Crystal record: CdVAsO6 (P-1)

CdVAsO6 was modelled from CdV2O6 (C2/m) by replacing 50% of the V by Ta in an ordered pattern, then rearranging the Ta and V atoms into a pattern of space group P-1, then replacing Ta by As.

We optimised the atoms and lattice with plane-wave PBEsol in GPAW, keeping the symmetry. We then ran the hybrid PBEsol0 (VASP) on the result. For comparison we relaxed it with local-orbital PBE+U (SIESTA; U = 3.5 eV on V 3d).

Computing times, on virtual CPUs of a shared server
Method | k-points | One run
PBEsol (GPAW) | 4×3×3 | 4.5 min on 6 CPUs
PBE+U (SIESTA) | 4×3×3 | not given
r2SCAN (VASP) | 4×3×3 | not given
PBEsol0 (VASP) | 2×2×2 | not given
One run is the wall time to compute the 18-atom cell from scratch, at fixed geometry with those k-points, plus any analysis of its bands, orbitals and charges, which differs between methods.

Method | Band gap (eV) | Formation energy (eV/atom) | Volume per atom (Å³) | Harmonic-mean electron mass (m_e)
PBEsol | 1.38 | −1.609 | 11.62 | n/a
PBEsol0 | 3.54 | n/a | n/a | n/a
PBE+U | 1.58 | n/a | 12.31 | 2.176

In PBEsol the gap is indirect; the valence edge is mainly O p; the conduction edge is mainly V d and O p. LDA in the program VASP disagrees on the harmonic-mean electron mass, giving 2.863 m_e.

At 0 K, the machine-learned potential PET-MAD-S 1.6 finds no imaginary vibration in a supercell of 36 atoms.

data_CdVAsO6
_symmetry_space_group_name_H-M 'P-1'
_symmetry_Int_Tables_number 2
_cell_length_a 4.957
_cell_length_b 6.718
_cell_length_c 7.139
_cell_angle_alpha 68.12
_cell_angle_beta 71.55
_cell_angle_gamma 81.81
loop_
_atom_site_label
_atom_site_fract_x
_atom_site_fract_y
_atom_site_fract_z
O1 0.3058 0.8083 0.337
O2 0.1628 0.1714 0.1754
O3 0.0768 0.3745 0.7409
O4 0.5487 0.3669 0.2171
O5 0.7636 0.0517 0.0694
O6 0.2724 0.0688 0.5704
As1 0.0317 0.8772 0.2181
V1 0.4451 0.1202 0.2829
Cd1 0 0.5 0
Cd2 0.5 0.5 0.5